Crystal record: Ba2FeB2O6 (P21/c)

The starting structure is that of Sr2CuB2O6 (P21/c), with Cu replaced by Fe, and Sr replaced by Ba.

Method
VASP relaxed the atoms and the lattice in PBE+U, with PBE PAW potentials (B, O, Fe_pv, Ba_sv_GW), a 520 eV cutoff, Gaussian smearing of 0.05 eV, U = 5.3 eV on Fe d and 4×3×4 k-points along the computed cell's own vectors. r2SCAN was run once at that geometry, with no U, from the same starting spins. The spins are collinear and spin–orbit coupling is left out, so no moment has an orbital part. An atom's moment is the part within a sphere round it, so the atoms' moments needn't add up to the cell's. In a test, such moments on V to Ni lay typically 0.2 to 0.4 μB from measured ordered moments. In a test, a search of spin orders like the one below ended with antiparallel spins for three in four known antiferromagnets, and with parallel ones for seven in eight ferromagnets.

Computing times, on virtual CPUs of a shared Intel Xeon server
Method | k-points | Work | Runs | Total CPU time
PBE+U (VASP) | 4×3×4 | 1 cell of 22 atoms, relaxed | 4 | 3.3 h
r2SCAN (VASP) | 4×3×4 | 1 cell of 22 atoms, fixed geometry | 1 | 79 min
A total includes any relaxation, mostly from another method's geometry, and further runs for band edges, spin states, other properties or references, whose cells and meshes can differ.

The PBE+U formation energy is against the pure elements, each relaxed by the same method but with no U on Fe. It includes the fitted corrections of Wang et al. (2021) that the Materials Project uses: −0.687 eV for each O and −2.256 eV for each Fe. In a test on known compounds, such values lay typically 0.05 eV per atom from measured enthalpies, and over 0.18 in one case of ten. It doesn't show whether the crystal is stable against other compounds.

Structure
The crystal is monoclinic, P21/c (No. 14), with a = 6.078 Å, b = 9.169 Å, c = 6.461 Å, β = 116.6°. These and the sites are of the conventional cell, and the computed one has 22 atoms.

Element | Site | Position | Spin moment in PBE+U (μB) | Spin moment in r2SCAN (μB)
B | 4e | 0.2022, 0.2522, 0.3372 | 0.01 | 0.01
O | 4e | 0.0160, 0.8184, 0.1890 | 0.04 | 0.06
O | 4e | 0.4134, 0.3308, 0.3897 | 0.00 | 0.00
O | 4e | 0.2001, 0.0997, 0.3077 | 0.04 | 0.07
Fe | 2a | 0, 0, 0 | 3.74 | 3.64
Ba | 4e | 0.3210, 0.6033, 0.1630 | 0.00 | 0.00

Results
Property | Method and value
Net spin moment of the 22-atom cell | PBE+U gives 8.00 μB, r2SCAN gives 8.00 μB
Formation energy | PBE+U gives −2.873 eV/atom
Volume | PBE+U gives 14.63 Å³ per atom

In PBE+U the state given has parallel spins, and a gap at the computed k-points. Its spins started with sizes of 5 μB on Fe. The crystal was first relaxed from a start with parallel spins, and one other pattern of signs was then tried at that geometry. The first state is the one given. The other had antiparallel spins that cancel, and lay within 1 meV per atom of Fe of it, above or below. So small a difference leaves the true order open. The relaxation kept the symmetry of the atoms and their starting spins. Any distortions of under 0.02 Å were then averaged out.